Relaxed structures: CaBr2

Superlattices of CaBr2 and CaCl2 were built with (001) interfaces. Each has n planes of Br and then n of Cl, and n was varied. Each stands free: its atoms and lattice relaxed, so the two kinds of layer share one in-plane lattice. The two pure crystals are given unstrained, in the same structure.

CaBr2 (P42/mnm), relaxed in LDA (Quantum ESPRESSO):
{"group": "P4_2/mnm", "cell": {"a": 6.619, "c": 4.245}, "sites": [["Br", "4f", 0.1985, 0.8015, 0.5], ["Ca", "2a", 0, 0, 0]]}

CaBr2 (P42/mnm), relaxed in WC (SIESTA):
{"group": "P4_2/mnm", "cell": {"a": 6.746, "c": 4.361}, "sites": [["Br", "4f", 0.1969, 0.8031, 0.5], ["Ca", "2a", 0, 0, 0]]}

CaBrCl (Cmmm), 1 + 1 superlattice, relaxed in PBEsol (VASP):
{"group": "Cmmm", "cell": {"a": 8.903, "b": 9.619, "c": 4.225}, "sites": [["Br", "4i", 0, 0.2999, 0], ["Ca", "2a", 0, 0, 0], ["Ca", "2c", 0, 0.5, 0.5], ["Cl", "4h", 0.1944, 0, 0.5]]}

CaBrCl (Cmmm), 1 + 1 superlattice, relaxed in LDA (Quantum ESPRESSO):
{"group": "Cmmm", "cell": {"a": 8.742, "b": 9.447, "c": 4.148}, "sites": [["Br", "4i", 0, 0.299, 0], ["Ca", "2a", 0, 0, 0], ["Ca", "2c", 0, 0.5, 0.5], ["Cl", "4h", 0.195, 0, 0.5]]}

CaBrCl (Cmmm), 1 + 1 superlattice, relaxed in WC (SIESTA):
{"group": "Cmmm", "cell": {"a": 8.905, "b": 9.631, "c": 4.259}, "sites": [["Br", "4i", 0, 0.3008, 0], ["Ca", "2a", 0, 0, 0], ["Ca", "2c", 0, 0.5, 0.5], ["Cl", "4h", 0.1937, 0, 0.5]]}

CaBrCl (P-421m), 2 + 2 superlattice, relaxed in PBEsol (VASP):
{"group": "P-42_1m", "cell": {"a": 6.541, "c": 8.493}, "sites": [["Br", "4e", 0.1955, 0.6955, 0.6265], ["Ca", "2c", 0, 0.5, 0.3618], ["Ca", "2c", 0, 0.5, 0.886], ["Cl", "4e", 0.1976, 0.6976, 0.1218]]}

CaCl2 (P42/mnm), relaxed in PBEsol (VASP):
{"group": "P4_2/mnm", "cell": {"a": 6.347, "c": 4.139}, "sites": [["Ca", "2a", 0, 0, 0], ["Cl", "4f", 0.1966, 0.8034, 0.5]]}

CaCl2 (P42/mnm), relaxed in WC (SIESTA):
{"group": "P4_2/mnm", "cell": {"a": 6.353, "c": 4.172}, "sites": [["Ca", "2a", 0, 0, 0], ["Cl", "4f", 0.1957, 0.8043, 0.5]]}
